Relaxed structures: NaS

In strained NaS, one S atom in 16 was replaced by P or Sb. All runs used one cell of 32 atoms, in which the atoms and the lattice normal to the strained plane relaxed.

P substituting for S in NaS (P63/mmc), under +1% of biaxial strain in the (0001) plane, 1 in 16, spin-polarized, relaxed in PBEsol (VASP):
{"group": "P3m1", "cell": {"a": 9.0, "c": 10.019}, "sites": [["Na", "1a", 0, 0, 0.2514], ["Na", "1b", "1/3", "2/3", 0.7507], ["Na", "1c", "2/3", "1/3", 0.0018], ["Na", "1c", "2/3", "1/3", 0.4989], ["Na", "3d", 0.1661, 0.3323, 0.0016], ["Na", "3d", 0.168, 0.336, 0.4987], ["Na", "3d", 0.3385, 0.1692, 0.7494], ["Na", "3d", 0.5001, 0.0003, 0.2501], ["P", "1a", 0, 0, 0.6406], ["S", "1a", 0, 0, 0.8548], ["S", "1b", "1/3", "2/3", 0.1419], ["S", "1b", "1/3", "2/3", 0.3572], ["S", "3d", 0.0005, 0.5002, 0.8581], ["S", "3d", 0.0005, 0.5002, 0.6432], ["S", "3d", 0.3325, 0.1662, 0.3579], ["S", "3d", 0.3347, 0.1674, 0.142]]}

Sb substituting for S in NaS (P63/mmc), under +1% of biaxial strain in the (0001) plane, 1 in 16, spin-polarized, relaxed in PBEsol (VASP):
{"group": "P3m1", "cell": {"a": 9.0, "c": 10.153}, "sites": [["Na", "1a", 0, 0, 0.2471], ["Na", "1b", "1/3", "2/3", 0.757], ["Na", "1c", "2/3", "1/3", 0.0049], ["Na", "1c", "2/3", "1/3", 0.5022], ["Na", "3d", 0.1635, 0.3271, 0.001], ["Na", "3d", 0.1796, 0.3591, 0.4932], ["Na", "3d", 0.3427, 0.1713, 0.7592], ["Na", "3d", 0.5014, 0.0028, 0.2461], ["S", "1a", 0, 0, 0.861], ["S", "1b", "1/3", "2/3", 0.1365], ["S", "1b", "1/3", "2/3", 0.3481], ["S", "3d", 0.0024, 0.5012, 0.8603], ["S", "3d", 0.3284, 0.1642, 0.3579], ["S", "3d", 0.3367, 0.1683, 0.1437], ["S", "3d", 0.5001, 0.0002, 0.6482], ["Sb", "1a", 0, 0, 0.6141]]}
